Relaxed structures: Y2In4O9

Biaxial strain was applied to Y2In4O9 in the (001) plane. Positive strain is tensile. Indices refer to the conventional cell of the ordered crystal (Cm). The atoms and the rest of the lattice relaxed, so that the only stress is the imposed one.

Y2In4O9 (Cm), -1% biaxial strain in the (001) plane, relaxed in r2SCAN (VASP):
{"group": "Cm", "cell": {"a": 13.745, "b": 3.333, "c": 8.473, "beta": 101.67}, "sites": [["In", "2a", 0.0301, 0.5, 0.8211], ["In", "2a", 0.1306, 0, 0.4894], ["In", "2a", 0.3067, 0.5, 0.8594], ["In", "2a", 0.4697, 0, 0.1805], ["O", "2a", 0.0067, 0, 0.0046], ["O", "2a", 0.0307, 0, 0.6611], ["O", "2a", 0.1251, 0.5, 0.2831], ["O", "2a", 0.1734, 0.5, 0.9574], ["O", "2a", 0.2094, 0.5, 0.6152], ["O", "2a", 0.292, 0, 0.3744], ["O", "2a", 0.3296, 0, 0.0323], ["O", "2a", 0.3725, 0, 0.7287], ["O", "2a", 0.4711, 0.5, 0.3406], ["Y", "2a", 0.1885, 0, 0.1384], ["Y", "2a", 0.364, 0.5, 0.5137]]}

Y2In4O9 (Cm), -1% biaxial strain in the (001) plane, relaxed in PBEsol (VASP):
{"group": "Cm", "cell": {"a": 13.686, "b": 3.329, "c": 8.451, "beta": 101.75}, "sites": [["In", "2a", 0.0299, 0.5, 0.8214], ["In", "2a", 0.1302, 0, 0.4893], ["In", "2a", 0.3071, 0.5, 0.8597], ["In", "2a", 0.4698, 0, 0.1809], ["O", "2a", 0.0066, 0, 0.0048], ["O", "2a", 0.0297, 0, 0.6607], ["O", "2a", 0.126, 0.5, 0.2826], ["O", "2a", 0.1736, 0.5, 0.9586], ["O", "2a", 0.2097, 0.5, 0.6144], ["O", "2a", 0.2931, 0, 0.3735], ["O", "2a", 0.3291, 0, 0.0325], ["O", "2a", 0.3716, 0, 0.7274], ["O", "2a", 0.4715, 0.5, 0.3416], ["Y", "2a", 0.1884, 0, 0.1388], ["Y", "2a", 0.3636, 0.5, 0.5137]]}

Y2In4O9 (Cm), +1% biaxial strain in the (001) plane, relaxed in r2SCAN (VASP):
{"group": "Cm", "cell": {"a": 14.022, "b": 3.4, "c": 8.374, "beta": 102.5}, "sites": [["In", "2a", 0.0299, 0.5, 0.8208], ["In", "2a", 0.1309, 0, 0.4923], ["In", "2a", 0.3068, 0.5, 0.8607], ["In", "2a", 0.4698, 0, 0.1805], ["O", "2a", 0.0071, 0, 0.0047], ["O", "2a", 0.0322, 0, 0.6621], ["O", "2a", 0.1236, 0.5, 0.2857], ["O", "2a", 0.1733, 0.5, 0.9591], ["O", "2a", 0.2108, 0.5, 0.6165], ["O", "2a", 0.2915, 0, 0.3739], ["O", "2a", 0.3289, 0, 0.0305], ["O", "2a", 0.3746, 0, 0.7263], ["O", "2a", 0.4696, 0.5, 0.3382], ["Y", "2a", 0.187, 0, 0.1371], ["Y", "2a", 0.3639, 0.5, 0.5118]]}

Y2In4O9 (Cm), +1% biaxial strain in the (001) plane, relaxed in PBEsol (VASP):
{"group": "Cm", "cell": {"a": 13.963, "b": 3.396, "c": 8.352, "beta": 102.63}, "sites": [["In", "2a", 0.0295, 0.5, 0.8213], ["In", "2a", 0.1303, 0, 0.4922], ["In", "2a", 0.3072, 0.5, 0.8609], ["In", "2a", 0.47, 0, 0.181], ["O", "2a", 0.0068, 0, 0.005], ["O", "2a", 0.0309, 0, 0.662], ["O", "2a", 0.1247, 0.5, 0.2846], ["O", "2a", 0.1736, 0.5, 0.9602], ["O", "2a", 0.211, 0.5, 0.6151], ["O", "2a", 0.293, 0, 0.3727], ["O", "2a", 0.3284, 0, 0.0309], ["O", "2a", 0.3736, 0, 0.7252], ["O", "2a", 0.4705, 0.5, 0.3396], ["Y", "2a", 0.1871, 0, 0.1376], ["Y", "2a", 0.3635, 0.5, 0.5118]]}

Y2In4O9 (Cm), +2% biaxial strain in the (001) plane, relaxed in r2SCAN (VASP):
{"group": "Cm", "cell": {"a": 14.161, "b": 3.434, "c": 8.303, "beta": 102.44}, "sites": [["In", "2a", 0.0312, 0.5, 0.8182], ["In", "2a", 0.1352, 0, 0.4943], ["In", "2a", 0.308, 0.5, 0.8628], ["In", "2a", 0.4693, 0, 0.1803], ["O", "2a", 0.0078, 0, 0.0038], ["O", "2a", 0.0348, 0, 0.6596], ["O", "2a", 0.1212, 0.5, 0.2895], ["O", "2a", 0.1733, 0.5, 0.9609], ["O", "2a", 0.2136, 0.5, 0.6207], ["O", "2a", 0.2863, 0, 0.377], ["O", "2a", 0.3282, 0, 0.0293], ["O", "2a", 0.3779, 0, 0.7241], ["O", "2a", 0.4641, 0.5, 0.3329], ["Y", "2a", 0.1852, 0, 0.1359], ["Y", "2a", 0.3639, 0.5, 0.5108]]}

Y2In4O9 (Cm), +2% biaxial strain in the (001) plane, relaxed in PBEsol (VASP):
{"group": "Cm", "cell": {"a": 14.101, "b": 3.43, "c": 8.304, "beta": 103.04}, "sites": [["In", "2a", 0.0295, 0.5, 0.8211], ["In", "2a", 0.1305, 0, 0.4936], ["In", "2a", 0.3073, 0.5, 0.8618], ["In", "2a", 0.47, 0, 0.1811], ["O", "2a", 0.007, 0, 0.0051], ["O", "2a", 0.0318, 0, 0.6624], ["O", "2a", 0.1237, 0.5, 0.286], ["O", "2a", 0.1736, 0.5, 0.9613], ["O", "2a", 0.2118, 0.5, 0.6158], ["O", "2a", 0.2925, 0, 0.3724], ["O", "2a", 0.3281, 0, 0.0299], ["O", "2a", 0.3749, 0, 0.7238], ["O", "2a", 0.4695, 0.5, 0.3382], ["Y", "2a", 0.1862, 0, 0.1368], ["Y", "2a", 0.3635, 0.5, 0.5108]]}

Y2In4O9 (Cm), +2% biaxial strain in the (001) plane, other dimensions held, relaxed in r2SCAN (VASP):
{"group": "Cm", "cell": {"a": 14.161, "b": 3.434, "c": 8.432, "beta": 102.34}, "sites": [["In", "2a", 0.03, 0.5, 0.8208], ["In", "2a", 0.1311, 0, 0.4931], ["In", "2a", 0.306, 0.5, 0.8605], ["In", "2a", 0.47, 0, 0.1803], ["O", "2a", 0.009, 0, 0.0056], ["O", "2a", 0.0325, 0, 0.6622], ["O", "2a", 0.1228, 0.5, 0.286], ["O", "2a", 0.1733, 0.5, 0.9601], ["O", "2a", 0.2112, 0.5, 0.6165], ["O", "2a", 0.2904, 0, 0.3747], ["O", "2a", 0.3293, 0, 0.0294], ["O", "2a", 0.3757, 0, 0.7259], ["O", "2a", 0.4686, 0.5, 0.3368], ["Y", "2a", 0.1867, 0, 0.1371], ["Y", "2a", 0.3634, 0.5, 0.5109]]}

Y2In4O9 (Cm), +2% biaxial strain in the (001) plane, other dimensions held, relaxed in PBEsol (VASP):
{"group": "Cm", "cell": {"a": 14.101, "b": 3.43, "c": 8.408, "beta": 102.43}, "sites": [["In", "2a", 0.0295, 0.5, 0.8216], ["In", "2a", 0.1301, 0, 0.4929], ["In", "2a", 0.3063, 0.5, 0.8607], ["In", "2a", 0.4703, 0, 0.1807], ["O", "2a", 0.0088, 0, 0.006], ["O", "2a", 0.0309, 0, 0.6623], ["O", "2a", 0.124, 0.5, 0.2845], ["O", "2a", 0.1735, 0.5, 0.9611], ["O", "2a", 0.2111, 0.5, 0.6146], ["O", "2a", 0.2923, 0, 0.3734], ["O", "2a", 0.3289, 0, 0.0301], ["O", "2a", 0.3744, 0, 0.725], ["O", "2a", 0.4699, 0.5, 0.3385], ["Y", "2a", 0.187, 0, 0.1377], ["Y", "2a", 0.363, 0.5, 0.5109]]}
